Crystal record: CoCuAl (F-43m)

This crystal was derived from RuCuAl (I-4m2; itself made from Al2Cu by substitution) by replacing Ru by Co.

How was it computed?
Structure relaxed by PBEsol in the program Quantum ESPRESSO. Relaxed separately: the machine-learned potential PET-OMat-S and LDA (GPAW).

Computing times, on virtual CPUs of a shared server
Method | k-points | One run
PBEsol (Quantum ESPRESSO) | 12×12×12 | 1.7 min on 2 CPUs
LDA (GPAW) | 12×12×12 | not given
PET-OMat-S | n/a | under 1 s on 1 CPU
One run is the wall time to compute the 3-atom cell from scratch, at fixed geometry with those k-points, plus any analysis of its bands, orbitals and charges, which differs between methods.

The density of states is a broadened average over interpolated bands, and can be 20% or more from the value at the Fermi level itself. The Fermi velocity is from interpolated bands, which at times puts it 10 to 20% too low. The spins were started parallel, and another order may lie lower.

Where are the atoms?
The crystal is cubic (F-43m). Its primitive cell in POSCAR format:
CoCuAl
1.0
-1.9336 1.9336 2.7345
1.9336 -1.9336 2.7345
1.9336 1.9336 -2.7345
Al Cu Co
1 1 1
Direct
0.25 0.75 0.5
0.5 0.5 0
0.75 0.25 0.5

What does the calculation predict?
Formation energy (eV/atom): PBEsol gives 0.255, PET-OMat-S gives 0.199
Spin moment per atom (μB): PBEsol gives 0.20, LDA gives 0.00
Volume per atom (Å³): PBEsol gives 13.63, PET-OMat-S gives 14.07
Bulk modulus (GPa): PET-OMat-S gives 120
Density of states at E_F (states/eV per atom): PBEsol gives 0.98, LDA gives 0.80
Mean Fermi velocity (10⁵ m/s): PBEsol gives 2.7, LDA gives 3.1

It has no band gap in PBEsol, and the states at the Fermi level are mainly Co d. In VASP, PBEsol converged to another spin state.

What is known of its stability?
At 0 K, PET-OMat-S finds no imaginary vibration in a supercell of 24 atoms. In PBEsol it is unstable against its elements.